Relaxed structures: Ca

In pure Ca, every Ca atom was replaced by In or La. Each began in the structure of Ca, and the atoms and the lattice relaxed within its symmetry.

Ca (Im-3m), unstable to distortion according to a learned potential, relaxed in PBE (VASP):
{"group": "Im-3m", "cell": {"a": 4.385}, "sites": [["Ca", "2a", 0, 0, 0]]}

Ca (Im-3m), unstable to distortion according to a learned potential, relaxed in PBE+D3 (CP2K):
{"group": "Im-3m", "cell": {"a": 4.455}, "sites": [["Ca", "2a", 0, 0, 0]]}

In (Im-3m), relaxed in r2SCAN (GPAW):
{"group": "Im-3m", "cell": {"a": 3.75}, "sites": [["In", "2a", 0, 0, 0]]}

La (Im-3m), unstable to distortion according to a learned potential, relaxed in PBE+D3 (CP2K):
{"group": "Im-3m", "cell": {"a": 4.191}, "sites": [["La", "2a", 0, 0, 0]]}
